CoNi2Sn6 (Immm)

CoNi2Sn6 was derived from CoNi2Si6 (Immm; itself made from NiSi2 by substitution) by replacing Si by Sn.

VASP relaxed the cell in PBEsol, with PBE PAW potentials (Co, Ni, Sn_d), a 500 eV cutoff, Gaussian smearing of 0.1 eV. A copy was also relaxed with the machine-learned potential PET-OMat-S.

Computing times, on virtual CPUs of a shared server
Method | k-points | One run
PBEsol (VASP) | 8×8×8 | 2.4 min on 6 CPUs
rSCAN (VASP) | 8×8×8 | 9.8 min on 4 CPUs
PET-OMat-S | n/a | under 1 s on 1 CPU
One run is the wall time to compute the 9-atom cell from scratch, at fixed geometry with those k-points, plus any analysis of its bands, orbitals and charges, which differs between methods.

The density of states is a broadened average over interpolated bands, and can be 20% or more from the value at the Fermi level itself. The properties listed below are for a state with no moment on Co or Ni.

The crystal is orthorhombic, Immm (No. 71), with a = 4.362 Å, b = 6.162 Å, c = 13.059 Å. Its sites are Sn 8l (0, 0.250, 0.1656), 4h (1/2, 0.248, 0); Co 2a (0, 0, 0); Ni 4i (0, 0, 0.3327).

Method | Formation energy (eV/atom) | Volume per atom (Å³) | Bulk modulus (GPa) | Density of states at E_F (states/eV per atom)
PBEsol | −0.215 | 19.50 | n/a | 0.40
PET-OMat-S | −0.146 | 20.32 | 80 | n/a

It has no band gap in PBEsol.

At 0 K, PET-OMat-S finds no imaginary vibration in a supercell of 36 atoms.